Relaxed structures: Ba2MgB2S6

In Ba2MgB2S6, a fraction x of the Ba atoms was replaced by Sr. Every composition used one cell of 11 atoms with 2 of these sites, and the atoms and the lattice relaxed.

Ba2MgB2S6 (C2/m), relaxed in WC (SIESTA):
{"group": "C2/m", "cell": {"a": 11.35, "b": 6.413, "c": 7.555, "beta": 118.7}, "sites": [["B", "4i", 0.0529, 0.5, 0.7589], ["Ba", "4i", 0.2112, 0, 0.7103], ["Mg", "2a", 0, 0, 0], ["S", "4i", 0.231, 0.5, 0.83], ["S", "8j", 0.0408, 0.2538, 0.2861]]}

BaSrMgB2S6 (Cm), relaxed in PBEsol (our DFT code):
{"group": "Cm", "cell": {"a": 11.143, "b": 6.343, "c": 7.484, "beta": 118.37}, "sites": [["B", "2a", 0.0499, 0.5, 0.762], ["B", "2a", 0.4528, 0, 0.2419], ["Ba", "2a", 0.2928, 0.5, 0.2922], ["Mg", "2a", 0.4994, 0.5, 0.0031], ["S", "2a", 0.2275, 0.5, 0.8277], ["S", "2a", 0.2702, 0, 0.1435], ["S", "4b", 0.0468, 0.2522, 0.2948], ["S", "4b", 0.4539, 0.2437, 0.7173], ["Sr", "2a", 0.2062, 0, 0.7055]]}

BaSrMgB2S6 (Cm), relaxed in WC (SIESTA):
{"group": "Cm", "cell": {"a": 11.203, "b": 6.367, "c": 7.481, "beta": 118.6}, "sites": [["B", "2a", 0.0499, 0.5, 0.7591], ["B", "2a", 0.4531, 0, 0.2453], ["Ba", "2a", 0.2903, 0.5, 0.2884], ["Mg", "2a", 0.4995, 0.5, 0.0036], ["S", "2a", 0.2282, 0.5, 0.823], ["S", "2a", 0.2694, 0, 0.1469], ["S", "4b", 0.0477, 0.2508, 0.2983], ["S", "4b", 0.4533, 0.2451, 0.7145], ["Sr", "2a", 0.2076, 0, 0.7081]]}

Sr2MgB2S6 (C2/m), relaxed in r2SCAN (our DFT code):
{"group": "C2/m", "cell": {"a": 11.108, "b": 6.367, "c": 7.459, "beta": 118.1}, "sites": [["B", "4i", 0.0456, 0.5, 0.7611], ["Mg", "2a", 0, 0, 0], ["S", "4i", 0.2267, 0.5, 0.85], ["S", "8j", 0.0504, 0.2556, 0.2902], ["Sr", "4i", 0.2037, 0, 0.7035]]}
